Relaxed structures: Sn2S3Te

One point defect at a time was put into Sn2S3Te: S vacancy (site 1 of 2); S interstitial. The perfect cell has 24 atoms. Its lattice was held, and the atoms relaxed.

A neutral S vacancy (site 1 of 2) in Sn2S3Te (Ima2), 24-atom cell, relaxed in PBE (VASP):
23
Lattice="0 0 -7.5622 -7.911 0 0 0 10.7817 0" pbc="T T T"
S -1.454 5.202 -7.466
S -4.159 8.144 -5.786
Sn -3.958 0.033 -5.659
S -3.768 2.627 -5.667
S -7.685 8.14 -5.674
S -0.156 2.562 -5.532
Sn -0.043 10.754 -5.546
Te -2.347 5.617 -3.868
S -5.926 10.678 -3.869
Sn -2.055 2.613 -3.751
Te -5.965 5.146 -3.832
Sn -5.88 8.059 -3.781
S -2.055 10.76 -3.845
Sn -0.246 5.323 -2.065
S -0.126 2.687 -1.984
S -4.169 8.221 -1.861
S -3.704 2.616 -1.805
S -7.713 7.913 -1.779
Sn -4.033 5.334 -1.444
Te -6.019 0.503 -0.172
Te -1.942 10.516 -0.173
Sn -5.934 8.511 -0.07
Sn -1.83 2.643 -0.014

A neutral S interstitial in Sn2S3Te (Ima2), 24-atom cell, relaxed in PBE (VASP):
25
Lattice="0 0 -7.5622 -7.911 0 0 0 10.7817 0" pbc="T T T"
Sn -1.875 2.485 -7.549
S -2.651 6.306 -7.429
S -1.151 5.012 -7.258
S -7.823 8.094 -5.66
Sn -4.066 0.029 -5.586
S -0.1 2.461 -5.571
S -3.74 2.63 -5.627
S -4.221 8.223 -5.612
Sn -0.082 10.687 -5.576
Te -5.825 5.138 -4.085
Te -1.851 5.586 -3.862
S -2.111 0.03 -3.814
Sn -6.049 8.109 -3.777
S -6.09 10.702 -3.807
Sn -1.953 2.635 -3.745
S -4.227 8.154 -1.972
S -0.08 2.576 -1.914
Sn -7.674 5.216 -1.915
Sn -3.958 5.53 -1.92
S -7.822 7.906 -1.863
S -3.694 2.91 -1.747
Te -6.007 0.24 -0.165
Te -2.042 10.43 -0.161
S -5.825 5.48 -0.123
Sn -5.996 8.117 -0.048
